Relaxed structures: In15RuSb16

A second Ru atom was put on In sites at different distances from the first, in Ru-doped InSb. All runs used one cell of 32 atoms, in which the atoms and the lattice relaxed.

In15RuSb16 (I-43m), spin-polarized, relaxed in r2SCAN:
{"group": "I-43m", "cell": {"a": 13.026}, "sites": [["In", "6b", 0, 0, 0.5], ["In", "24g", 0.0005, 0.2468, 0.7532], ["Ru", "2a", 0, 0, 0], ["Sb", "8c", 0.1137, 0.1137, 0.8863], ["Sb", "24g", 0.125, 0.3737, 0.6263]]}

In15RuSb16 (I-43m), spin-polarized, relaxed in PBEsol:
{"group": "I-43m", "cell": {"a": 12.967}, "sites": [["In", "6b", 0, 0, 0.5], ["In", "24g", 0, 0.2467, 0.7533], ["Ru", "2a", 0, 0, 0], ["Sb", "8c", 0.1129, 0.1129, 0.8871], ["Sb", "24g", 0.1247, 0.3736, 0.6264]]}

In15RuSb16 (I-43m), spin-polarized, relaxed in r2SCAN+D3(BJ):
{"group": "I-43m", "cell": {"a": 12.955}, "sites": [["In", "6b", 0, 0, 0.5], ["In", "24g", 0.0006, 0.2469, 0.7531], ["Ru", "2a", 0, 0, 0], ["Sb", "8c", 0.1139, 0.1139, 0.8861], ["Sb", "24g", 0.1249, 0.3738, 0.6262]]}

In7RuSb8 (Fmm2), close pair, relaxed in r2SCAN:
{"group": "Fmm2", "cell": {"a": 18.241, "b": 18.523, "c": 12.801}, "sites": [["In", "8c", 0, 0.1232, 0.6235], ["In", "8d", 0.122, 0, 0.8865], ["In", "8d", 0.1222, 0, 0.3628], ["In", "16e", 0.1209, 0.2487, 0.876], ["In", "16e", 0.247, 0.1253, 0.1251], ["Ru", "8c", 0, 0.1254, 0.1342], ["Sb", "4a", 0, 0, 0.217], ["Sb", "4a", 0, 0, 0.7523], ["Sb", "8b", 0.25, 0.25, 0.2533], ["Sb", "8c", 0, 0.2446, 0.2354], ["Sb", "8d", 0.2456, 0, 0.7508], ["Sb", "16e", 0.1105, 0.1265, 0.0132], ["Sb", "16e", 0.1261, 0.1233, 0.4951]]}

In7RuSb8 (Fmm2), close pair, relaxed in PBEsol:
{"group": "Fmm2", "cell": {"a": 18.154, "b": 18.323, "c": 12.774}, "sites": [["In", "8c", 0, 0.1235, 0.6267], ["In", "8d", 0.1223, 0, 0.8872], ["In", "8d", 0.1227, 0, 0.3644], ["In", "16e", 0.1207, 0.2473, 0.3745], ["In", "16e", 0.2468, 0.1257, 0.1262], ["Ru", "8c", 0, 0.1249, 0.1152], ["Sb", "4a", 0, 0, 0.0315], ["Sb", "4a", 0, 0, 0.4973], ["Sb", "8b", 0.25, 0.25, 0.4961], ["Sb", "8c", 0, 0.2439, 0.0146], ["Sb", "8d", 0.2457, 0, 0.4996], ["Sb", "16e", 0.1096, 0.126, 0.2353], ["Sb", "16e", 0.1262, 0.124, 0.7549]]}

In7RuSb8 (Fmm2), close pair, relaxed in r2SCAN+D3(BJ):
{"group": "Fmm2", "cell": {"a": 18.138, "b": 18.434, "c": 12.726}, "sites": [["In", "8c", 0, 0.1227, 0.6234], ["In", "8d", 0.1221, 0, 0.3626], ["In", "8d", 0.1224, 0, 0.8867], ["In", "16e", 0.1209, 0.2484, 0.8761], ["In", "16e", 0.2471, 0.1254, 0.1249], ["Ru", "8c", 0, 0.1256, 0.1349], ["Sb", "4a", 0, 0, 0.2174], ["Sb", "4a", 0, 0, 0.7529], ["Sb", "8b", 0.25, 0.25, 0.2533], ["Sb", "8c", 0, 0.2454, 0.2354], ["Sb", "8d", 0.2456, 0, 0.7505], ["Sb", "16e", 0.1106, 0.1265, 0.0133], ["Sb", "16e", 0.1261, 0.1233, 0.4948]]}

In7RuSb8 (P-4m2), far pair, spin-polarized, relaxed in r2SCAN:
{"group": "P-4m2", "cell": {"a": 9.22, "c": 6.379}, "sites": [["In", "1b", 0.5, 0.5, 0], ["In", "2g", 0, 0.5, 0.0032], ["In", "4i", 0.2432, 0.2432, 0.5], ["Ru", "1a", 0, 0, 0], ["Sb", "4j", 0, 0.2297, 0.2239], ["Sb", "4k", 0.2467, 0.5, 0.7433]]}

In7RuSb8 (P-4m2), far pair, spin-polarized, relaxed in PBEsol:
{"group": "P-4m2", "cell": {"a": 9.172, "c": 6.332}, "sites": [["In", "1b", 0.5, 0.5, 0], ["In", "2g", 0, 0.5, 0.0063], ["In", "4i", 0.2433, 0.2433, 0.5], ["Ru", "1a", 0, 0, 0], ["Sb", "4j", 0, 0.2282, 0.224], ["Sb", "4k", 0.2462, 0.5, 0.7441]]}

In7RuSb8 (P-4m2), far pair, spin-polarized, relaxed in r2SCAN+D3(BJ):
{"group": "P-4m2", "cell": {"a": 9.175, "c": 6.337}, "sites": [["In", "1b", 0.5, 0.5, 0], ["In", "2g", 0, 0.5, 0.0038], ["In", "4i", 0.2433, 0.2433, 0.5], ["Ru", "1a", 0, 0, 0], ["Sb", "4j", 0, 0.2303, 0.2241], ["Sb", "4k", 0.2467, 0.5, 0.7435]]}
